Relaxed structures: FeCoNi

Films of FeCoNi with (100) faces were cut to different thicknesses. Each has the bulk's composition, and bare surfaces. Indices refer to the conventional cell of the ordered crystal (C2/m). On the hexagonal axes of the simpler crystal in which Fe and Ni aren't told apart, (100) is of the type {0001}. The in-plane lattice was held at the bulk's, and all atoms relaxed.

The (100) surface of FeCoNi (C2/m), 6.0 Å film, spin-polarized, relaxed in PBEsol (GPAW):
6
Lattice="2.4853 0 0 0 4.2914 0 0 0 17.0151" pbc="T T F"
Fe 1.243 1.431 6.509
Ni 0 3.582 6.534
Co 0 2.134 8.508
Co 1.243 4.28 8.508
Ni 0 0.686 10.481
Fe 1.243 2.837 10.507

The (100) surface of FeCoNi (C2/m), 18.1 Å film, spin-polarized, relaxed in PBEsol (GPAW):
18
Lattice="2.4853 0 0 0 4.2914 0 0 0 29.0831" pbc="T T F"
Fe 1.243 1.432 6.482
Ni 0 3.582 6.507
Co 0 2.137 8.466
Co 1.243 4.283 8.48
Ni 0 0.673 10.5
Fe 1.243 2.808 10.475
Ni 1.243 1.438 12.524
Fe 0 3.596 12.551
Co 0 2.122 14.542
Co 1.243 4.268 14.542
Fe 0 0.649 16.532
Ni 1.243 2.806 16.56
Fe 1.243 1.436 18.609
Ni 0 3.572 18.583
Co 0 2.108 20.617
Co 1.243 4.253 20.603
Ni 0 0.663 22.576
Fe 1.243 2.813 22.601
